Relaxed structures: GaAlAs2

In GaAlAs2, every As atom was replaced by P or Sb. Each began in the structure of GaAlAs2, and the atoms and the lattice relaxed within its symmetry.

GaAlAs2 (Pmc21), relaxed in r2SCAN (our DFT code):
{"group": "Pmc2_1", "cell": {"a": 4.004, "b": 6.922, "c": 6.589}, "sites": [["Al", "2b", 0.5, 0.167, 0.4997], ["As", "2a", 0, 0.3328, 0.3743], ["As", "2b", 0.5, 0.1669, 0.8737], ["Ga", "2a", 0, 0.3339, 0.0003]]}

GaAlAs2 (Pmc21), relaxed in MS1 (VASP):
{"group": "Pmc2_1", "cell": {"a": 4.015, "b": 6.962, "c": 6.609}, "sites": [["Al", "2b", 0.5, 0.1667, 0.4993], ["As", "2a", 0, 0.3329, 0.3745], ["As", "2b", 0.5, 0.1668, 0.8736], ["Ga", "2a", 0, 0.3344, 0.0005]]}

GaAlP2 (Pmc21), relaxed in r2SCAN (our DFT code):
{"group": "Pmc2_1", "cell": {"a": 3.858, "b": 6.672, "c": 6.348}, "sites": [["Al", "2b", 0.5, 0.1669, 0.4995], ["Ga", "2a", 0, 0.3338, 0.0004], ["P", "2a", 0, 0.3332, 0.3741], ["P", "2b", 0.5, 0.1672, 0.8739]]}

GaAlP2 (Pmc21), relaxed in MS1 (VASP):
{"group": "Pmc2_1", "cell": {"a": 3.874, "b": 6.676, "c": 6.367}, "sites": [["Al", "2b", 0.5, 0.1651, 0.4986], ["Ga", "2a", 0, 0.3355, 0.0019], ["P", "2a", 0, 0.3312, 0.3746], ["P", "2b", 0.5, 0.169, 0.8729]]}

GaAlSb2 (Pmc21), relaxed in r2SCAN (our DFT code):
{"group": "Pmc2_1", "cell": {"a": 4.343, "b": 7.508, "c": 7.154}, "sites": [["Al", "2b", 0.5, 0.1672, 0.5], ["Ga", "2a", 0, 0.3342, 0.0002], ["Sb", "2a", 0, 0.3339, 0.373], ["Sb", "2b", 0.5, 0.168, 0.8748]]}

GaAlSb2 (Pmc21), relaxed in MS1 (VASP):
{"group": "Pmc2_1", "cell": {"a": 4.359, "b": 7.536, "c": 7.174}, "sites": [["Al", "2b", 0.5, 0.1658, 0.4982], ["Ga", "2a", 0, 0.335, 0.0024], ["Sb", "2a", 0, 0.3343, 0.3732], ["Sb", "2b", 0.5, 0.1703, 0.8743]]}

GaAlSb2 (Pmc21), relaxed in LDA (CP2K):
{"group": "Pmc2_1", "cell": {"a": 4.29, "b": 7.411, "c": 7.064}, "sites": [["Al", "2b", 0.5, 0.167, 0.4999], ["Ga", "2a", 0, 0.3344, 0.0002], ["Sb", "2a", 0, 0.3335, 0.3731], ["Sb", "2b", 0.5, 0.1683, 0.8748]]}

GaAlP2 (Pmc21), held on the lattice of GaAlAs2, relaxed in r2SCAN (our DFT code):
{"group": "Pmc2_1", "cell": {"a": 4.004, "b": 6.922, "c": 6.589}, "sites": [["Al", "2b", 0.5, 0.1671, 0.4995], ["Ga", "2a", 0, 0.3338, 0.9999], ["P", "2a", 0, 0.3328, 0.3748], ["P", "2b", 0.5, 0.1665, 0.8739]]}

GaAlP2 (Pmc21), held on the lattice of GaAlAs2, relaxed in PBEsol (our DFT code):
{"group": "Pmc2_1", "cell": {"a": 4.002, "b": 6.914, "c": 6.578}, "sites": [["Al", "2b", 0.5, 0.167, 0.4993], ["Ga", "2a", 0, 0.3339, 0.9999], ["P", "2a", 0, 0.3331, 0.3745], ["P", "2b", 0.5, 0.167, 0.8742]]}

GaAlP2 (Pmc21), held on the lattice of GaAlAs2, relaxed in MS1 (VASP):
{"group": "Pmc2_1", "cell": {"a": 4.014, "b": 6.962, "c": 6.61}, "sites": [["Al", "2b", 0.5, 0.1664, 0.4989], ["Ga", "2a", 0, 0.3341, 0.0003], ["P", "2a", 0, 0.3321, 0.3758], ["P", "2b", 0.5, 0.1659, 0.873]]}

GaAlP2 (Pmc21), held on the lattice of GaAlAs2, relaxed in LDA (CP2K):
{"group": "Pmc2_1", "cell": {"a": 3.973, "b": 6.862, "c": 6.533}, "sites": [["Al", "2b", 0.5, 0.1672, 0.4995], ["Ga", "2a", 0, 0.3341, 0], ["P", "2a", 0, 0.3329, 0.3745], ["P", "2b", 0.5, 0.1669, 0.8741]]}
